Relaxed structures: Rb2ThPbS4

The amount of Br in Rb2ThPbS4 was varied, by putting it in place of one S atom (next to 1 Pb, 3 Rb and 2 Th) in cells of 32, 16 and 8 atoms. In each cell the atoms and the lattice relaxed.

Rb2ThPbS4 (P2/m), relaxed in PBEsol:
{"group": "P2/m", "cell": {"a": 7.365, "b": 4.229, "c": 7.892, "beta": 107.69}, "sites": [["Pb", "1f", 0, 0.5, 0.5], ["Rb", "1a", 0, 0, 0], ["Rb", "1e", 0.5, 0.5, 0], ["S", "2m", 0.2562, 0, 0.702], ["S", "2n", 0.2838, 0.5, 0.3022], ["Th", "1g", 0.5, 0, 0.5]]}

Br substituting for S (next to 1 Pb, 3 Rb and 2 Th) in Rb2ThPbS4 (P2/m), 6.25% Br, spin-polarized, relaxed in r2SCAN:
32
Lattice="5.0444 0 7.6377 -7.4824 8.5558 0.0031 -7.4824 -8.5558 0.0031" pbc="T T T"
Rb -11.219 -2.132 0.025
Rb -3.737 -2.146 0.022
Rb -7.464 0.004 0.025
Rb -7.464 4.273 0.025
Br -6.145 -6.417 2.118
S -2.667 -4.291 2.296
S -6.098 -2.138 2.303
S -10.15 0.014 2.299
S -2.661 0.035 2.289
S -6.121 2.139 2.303
S -2.661 4.242 2.289
S -6.098 6.416 2.303
Pb -8.622 -2.162 3.845
Pb -1.14 -2.116 3.842
Th -4.989 0 3.81
Pb -8.733 2.139 3.828
Pb -1.474 2.139 3.84
Th -4.989 4.278 3.81
Th -4.888 -4.177 3.905
Th -4.888 8.454 3.905
S -7.242 -4.259 5.333
S 0.24 -0.019 5.33
S -3.817 -6.417 5.354
S -3.79 -2.089 5.373
S -7.278 -0.013 5.367
S -3.81 2.139 5.353
S -7.278 4.291 5.367
S -3.79 6.367 5.373
Rb -2.467 -4.198 7.578
Rb -6.097 2.139 7.6
Rb 1.273 2.139 7.613
Rb -2.467 8.476 7.578

Br substituting for S (next to 1 Pb, 3 Rb and 2 Th) in Rb2ThPbS4 (P2/m), 6.25% Br, spin-polarized, relaxed in PBEsol:
32
Lattice="4.983 0 7.5271 -7.3974 8.4506 0.0072 -7.3974 -8.4506 0.0072" pbc="T T T"
Rb -11.103 -2.11 0.023
Rb -3.705 -2.115 0.016
Rb -7.381 0.004 0.032
Rb -7.381 4.221 0.032
Br -6.075 -6.338 2.108
S -2.635 -4.227 2.258
S -6.034 -2.117 2.272
S -10.033 0.001 2.265
S -2.626 0.022 2.253
S -6.056 2.113 2.263
S -2.626 4.203 2.253
S -6.034 6.342 2.272
Pb -8.553 -2.133 3.782
Pb -1.155 -2.093 3.775
Th -4.93 0.005 3.76
Pb -8.613 2.113 3.783
Pb -1.429 2.113 3.81
Th -4.93 4.22 3.76
Th -4.838 -4.126 3.85
Th -4.838 8.351 3.85
S -3.772 -6.338 5.277
S -7.171 -4.225 5.261
S -3.744 -2.064 5.305
S -7.199 -0.003 5.3
S 0.226 0 5.254
S -3.766 2.113 5.291
S -7.199 4.228 5.3
S -3.744 6.289 5.305
Rb -2.441 -4.149 7.469
Rb -6.028 2.113 7.501
Rb 1.267 2.113 7.513
Rb -2.441 8.374 7.469

Br substituting for S (next to 1 Pb, 3 Rb and 2 Th) in Rb2ThPbS4 (P2/m), 12.5% Br, spin-polarized, relaxed in r2SCAN:
16
Lattice="0 -8.4981 0 7.5506 -4.249 0.0348 -2.4218 4.249 7.6848" pbc="T T T"
Rb 3.918 -6.374 0.054
Br 1.41 -6.374 2.174
S 4.871 -8.586 2.344
S 4.871 -4.161 2.344
S 1.33 -2.125 2.258
Th 2.602 -4.055 3.939
Pb -1.155 -2.125 3.864
Pb 6.152 -2.125 3.915
Th 2.602 -0.194 3.939
S 3.649 -6.374 5.323
S 0.252 -4.173 5.393
S 0.252 -0.076 5.393
S 3.88 -2.125 5.554
Rb 1.29 2.125 7.648
Rb 5.117 -8.481 7.667
Rb 5.117 -4.266 7.667

Br substituting for S (next to 1 Pb, 3 Rb and 2 Th) in Rb2ThPbS4 (P2/m), 12.5% Br, spin-polarized, relaxed in PBEsol (doubtful):
16
Lattice="0 -8.3866 0 7.4428 -4.1933 0.0103 -2.4116 4.1933 7.5704" pbc="T T T"
Br 1.321 -6.29 2.094
S 4.792 -8.402 2.285
S 4.792 -4.178 2.285
S 1.366 -2.097 2.28
Pb -1.162 -2.097 3.813
Pb 6.054 -2.097 3.844
Th 2.551 -4.126 3.855
Th 2.551 -0.067 3.855
S 3.679 -6.29 5.324
S 0.23 -4.195 5.298
S 0.23 0.002 5.298
S 3.731 -2.097 5.387
Rb 5.022 -4.151 7.527
Rb 5.022 -0.042 7.527
Rb 1.391 -2.097 7.552
Rb 1.297 2.097 7.573

Br substituting for S (next to 1 Pb, 3 Rb and 2 Th) in Rb2ThPbS4 (P2/m), 25% Br, relaxed in r2SCAN:
8
Lattice="0 -4.1226 0 -7.6635 0 -0.1117 2.3811 0 -7.8075" pbc="T T T"
Br -3.889 -2.061 -5.759
S -0.333 0 -5.458
Pb 1.02 -2.061 -3.8
Th -2.572 0 -3.83
S -4.973 0 -2.448
S -1.327 -2.061 -2.256
Rb -3.755 -2.061 -0.091
Rb -0.018 0 -0.114

Br substituting for S (next to 1 Pb, 3 Rb and 2 Th) in Rb2ThPbS4 (P2/m), 25% Br, relaxed in PBEsol:
8
Lattice="0 -4.0803 0 -7.5634 0 -0.1023 2.3578 0 -7.6842" pbc="T T T"
Br -3.832 -2.04 -5.63
S -0.322 0 -5.394
Th -2.524 0 -3.771
Pb 1.015 -2.04 -3.739
S -4.899 0 -2.405
S -1.319 -2.04 -2.211
Rb -3.72 -2.04 -0.092
Rb -0.016 0 -0.116
